Relaxed structures: BaHgO2

Biaxial strain was applied to BaHgO2 in the (0001) plane. Positive strain is tensile. Indices refer to the conventional cell of the ordered crystal (R-3m). The atoms and the rest of the lattice relaxed, so that the only stress is the imposed one.

BaHgO2 (R-3m), relaxed in r2SCAN (VASP):
{"group": "R-3m", "cell": {"a": 4.122, "c": 19.504}, "sites": [["Ba", "3b", 0, 0, 0.5], ["Hg", "3a", 0, 0, 0], ["O", "6c", 0, 0, 0.1017]]}

BaHgO2 (R-3m), relaxed in SCAN (GPAW):
{"group": "R-3m", "cell": {"a": 4.145, "c": 19.379}, "sites": [["Ba", "3b", 0, 0, 0.5], ["Hg", "3a", 0, 0, 0], ["O", "6c", 0, 0, 0.1013]]}

BaHgO2 (R-3m), -0.5% biaxial strain in the (0001) plane, relaxed in r2SCAN (VASP):
{"group": "R-3m", "cell": {"a": 4.102, "c": 19.567}, "sites": [["Ba", "3b", 0, 0, 0.5], ["Hg", "3a", 0, 0, 0], ["O", "6c", 0, 0, 0.1013]]}

BaHgO2 (R-3m), -0.5% biaxial strain in the (0001) plane, relaxed in PBEsol (Quantum ESPRESSO):
{"group": "R-3m", "cell": {"a": 4.086, "c": 19.301}, "sites": [["Ba", "3b", 0, 0, 0.5], ["Hg", "3a", 0, 0, 0], ["O", "6c", 0, 0, 0.1013]]}

BaHgO2 (R-3m), -0.5% biaxial strain in the (0001) plane, relaxed in SCAN (GPAW):
{"group": "R-3m", "cell": {"a": 4.124, "c": 19.455}, "sites": [["Ba", "3b", 0, 0, 0.5], ["Hg", "3a", 0, 0, 0], ["O", "6c", 0, 0, 0.1009]]}

BaHgO2 (R-3m), -0.5% biaxial strain in the (0001) plane, relaxed in LDA (SIESTA):
{"group": "R-3m", "cell": {"a": 3.954, "c": 19.307}, "sites": [["Ba", "3b", 0, 0, 0.5], ["Hg", "3a", 0, 0, 0], ["O", "6c", 0, 0, 0.101]]}

BaHgO2 (R-3m), -1% biaxial strain in the (0001) plane, relaxed in r2SCAN (VASP):
{"group": "R-3m", "cell": {"a": 4.081, "c": 19.631}, "sites": [["Ba", "3b", 0, 0, 0.5], ["Hg", "3a", 0, 0, 0], ["O", "6c", 0, 0, 0.101]]}

BaHgO2 (R-3m), -1% biaxial strain in the (0001) plane, relaxed in PBEsol (Quantum ESPRESSO):
{"group": "R-3m", "cell": {"a": 4.065, "c": 19.363}, "sites": [["Ba", "3b", 0, 0, 0.5], ["Hg", "3a", 0, 0, 0], ["O", "6c", 0, 0, 0.1009]]}

BaHgO2 (R-3m), -1% biaxial strain in the (0001) plane, relaxed in SCAN (GPAW):
{"group": "R-3m", "cell": {"a": 4.103, "c": 19.517}, "sites": [["Ba", "3b", 0, 0, 0.5], ["Hg", "3a", 0, 0, 0], ["O", "6c", 0, 0, 0.1006]]}

BaHgO2 (R-3m), -1% biaxial strain in the (0001) plane, relaxed in LDA (SIESTA):
{"group": "R-3m", "cell": {"a": 3.934, "c": 19.378}, "sites": [["Ba", "3b", 0, 0, 0.5], ["Hg", "3a", 0, 0, 0], ["O", "6c", 0, 0, 0.1006]]}

BaHgO2 (R-3m), -1.5% biaxial strain in the (0001) plane, relaxed in r2SCAN (VASP):
{"group": "R-3m", "cell": {"a": 4.061, "c": 19.693}, "sites": [["Ba", "3b", 0, 0, 0.5], ["Hg", "3a", 0, 0, 0], ["O", "6c", 0, 0, 0.1006]]}

BaHgO2 (R-3m), -1.5% biaxial strain in the (0001) plane, relaxed in PBEsol (Quantum ESPRESSO):
{"group": "R-3m", "cell": {"a": 4.045, "c": 19.425}, "sites": [["Ba", "3b", 0, 0, 0.5], ["Hg", "3a", 0, 0, 0], ["O", "6c", 0, 0, 0.1006]]}

BaHgO2 (R-3m), -1.5% biaxial strain in the (0001) plane, relaxed in SCAN (GPAW):
{"group": "R-3m", "cell": {"a": 4.082, "c": 19.578}, "sites": [["Ba", "3b", 0, 0, 0.5], ["Hg", "3a", 0, 0, 0], ["O", "6c", 0, 0, 0.1002]]}

BaHgO2 (R-3m), -1.5% biaxial strain in the (0001) plane, relaxed in LDA (SIESTA):
{"group": "R-3m", "cell": {"a": 3.914, "c": 19.451}, "sites": [["Ba", "3b", 0, 0, 0.5], ["Hg", "3a", 0, 0, 0], ["O", "6c", 0, 0, 0.1002]]}

BaHgO2 (R-3m), -1.5% biaxial strain in the (0001) plane, other dimensions held, relaxed in r2SCAN (VASP):
{"group": "R-3m", "cell": {"a": 4.061, "c": 19.504}, "sites": [["Ba", "3b", 0, 0, 0.5], ["Hg", "3a", 0, 0, 0], ["O", "6c", 0, 0, 0.1013]]}

BaHgO2 (R-3m), -1.5% biaxial strain in the (0001) plane, other dimensions held, relaxed in PBEsol (Quantum ESPRESSO):
{"group": "R-3m", "cell": {"a": 4.045, "c": 19.239}, "sites": [["Ba", "3b", 0, 0, 0.5], ["Hg", "3a", 0, 0, 0], ["O", "6c", 0, 0, 0.1013]]}

BaHgO2 (R-3m), -1.5% biaxial strain in the (0001) plane, other dimensions held, relaxed in SCAN (GPAW):
{"group": "R-3m", "cell": {"a": 4.082, "c": 19.38}, "sites": [["Ba", "3b", 0, 0, 0.5], ["Hg", "3a", 0, 0, 0], ["O", "6c", 0, 0, 0.101]]}

BaHgO2 (R-3m), -1.5% biaxial strain in the (0001) plane, other dimensions held, relaxed in LDA (SIESTA):
{"group": "R-3m", "cell": {"a": 3.914, "c": 19.235}, "sites": [["Ba", "3b", 0, 0, 0.5], ["Hg", "3a", 0, 0, 0], ["O", "6c", 0, 0, 0.101]]}
